Relaxed structures: LuBiO3

In LuBiO3, every Bi atom was replaced by Sc, As, In or Sb. Each began in the structure of LuBiO3, and the atoms and the lattice relaxed within its symmetry.

LuBiO3 (R3c), relaxed in HSE06 (our DFT code):
{"group": "R3c", "cell": {"a": 5.996, "c": 15.158}, "sites": [["Bi", "6a", 0, 0, 0.2952], ["Lu", "6a", 0, 0, 0.0011], ["O", "18b", 0.1036, 0.3709, 0.0582]]}

LuBiO3 (R3c), relaxed in PBEsol (our DFT code):
{"group": "R3c", "cell": {"a": 5.895, "c": 14.806}, "sites": [["Bi", "6a", 0, 0, 0.2859], ["Lu", "6a", 0, 0, 0.0016], ["O", "18b", 0.0808, 0.3686, 0.0612]]}

LuBiO3 (R3c), relaxed in PBEsol+D3(BJ) (SIESTA):
{"group": "R3c", "cell": {"a": 5.873, "c": 14.649}, "sites": [["Bi", "6a", 0, 0, 0.22], ["Lu", "6a", 0, 0, 0.4981], ["O", "18b", 0.0336, 0.4097, 0.2703]]}

LuScO3 (R3c), relaxed in PBEsol (our DFT code):
{"group": "R3c", "cell": {"a": 5.464, "c": 14.335}, "sites": [["Lu", "6a", 0, 0, 0.005], ["O", "18b", 0.0247, 0.3071, 0.3922], ["Sc", "6a", 0, 0, 0.2892]]}

LuScO3 (R3c), relaxed in r2SCAN (our DFT code):
{"group": "R3c", "cell": {"a": 5.484, "c": 14.429}, "sites": [["Lu", "6a", 0, 0, 0.0046], ["O", "18b", 0.0242, 0.3075, 0.3923], ["Sc", "6a", 0, 0, 0.2894]]}

LuAsO3 (R3m), relaxed in HSE06 (our DFT code):
{"group": "R3m", "cell": {"a": 5.974, "c": 8.097}, "sites": [["As", "3a", 0, 0, 0.6434], ["Lu", "3a", 0, 0, 0.9946], ["O", "9b", 0.0474, 0.5237, 0.4346]]}

LuAsO3 (R3m), relaxed in PBEsol (our DFT code):
{"group": "R3m", "cell": {"a": 5.958, "c": 7.962}, "sites": [["As", "3a", 0, 0, 0.6389], ["Lu", "3a", 0, 0, 0.9955], ["O", "9b", 0.0456, 0.5228, 0.4358]]}

LuAsO3 (R3m), relaxed in r2SCAN (our DFT code):
{"group": "R3m", "cell": {"a": 5.973, "c": 7.992}, "sites": [["As", "3a", 0, 0, 0.6405], ["Lu", "3a", 0, 0, 0.9962], ["O", "9b", 0.0469, 0.5235, 0.435]]}

LuInO3 (R3c), relaxed in HSE06 (our DFT code):
{"group": "R3c", "cell": {"a": 5.57, "c": 14.778}, "sites": [["In", "6a", 0, 0, 0.212], ["Lu", "6a", 0, 0, 0.4982], ["O", "18b", 0.0428, 0.3655, 0.273]]}

LuInO3 (R3c), relaxed in PBEsol (our DFT code):
{"group": "R3c", "cell": {"a": 5.563, "c": 14.718}, "sites": [["In", "6a", 0, 0, 0.2872], ["Lu", "6a", 0, 0, 0.002], ["O", "18b", 0.0068, 0.2986, 0.3939]]}

LuInO3 (R3c), relaxed in r2SCAN (our DFT code):
{"group": "R3c", "cell": {"a": 5.57, "c": 14.754}, "sites": [["In", "6a", 0, 0, 0.2878], ["Lu", "6a", 0, 0, 0.0021], ["O", "18b", 0.0086, 0.3001, 0.3937]]}

LuSbO3 (R3m), relaxed in PBEsol (our DFT code):
{"group": "R3m", "cell": {"a": 6.07, "c": 7.78}, "sites": [["Lu", "3a", 0, 0, 0.9998], ["O", "9b", 0.0384, 0.5192, 0.4429], ["Sb", "3a", 0, 0, 0.6133]]}

LuSbO3 (R3m), relaxed in PBEsol+D3(BJ) (SIESTA):
{"group": "R3m", "cell": {"a": 6.033, "c": 7.632}, "sites": [["Lu", "3a", 0, 0, 0.0012], ["O", "9b", 0.0379, 0.519, 0.4462], ["Sb", "3a", 0, 0, 0.6019]]}

LuInO3 (R3c), held on the lattice of LuBiO3, relaxed in HSE06 (our DFT code):
{"group": "R3c", "cell": {"a": 5.997, "c": 15.164}, "sites": [["In", "6a", 0, 0, 0.2145], ["Lu", "6a", 0, 0, 0.0033], ["O", "18b", 0.0453, 0.3668, 0.2705]]}

LuInO3 (R3c), held on the lattice of LuBiO3, relaxed in PBEsol (our DFT code):
{"group": "R3c", "cell": {"a": 5.895, "c": 14.806}, "sites": [["In", "6a", 0, 0, 0.2857], ["Lu", "6a", 0, 0, 0], ["O", "18b", 0.0054, 0.2972, 0.3951]]}

LuInO3 (R3c), held on the lattice of LuBiO3, relaxed in r2SCAN (our DFT code):
{"group": "R3c", "cell": {"a": 5.955, "c": 14.895}, "sites": [["In", "6a", 0, 0, 0.2141], ["Lu", "6a", 0, 0, 0.0004], ["O", "18b", 0.0428, 0.3686, 0.2715]]}
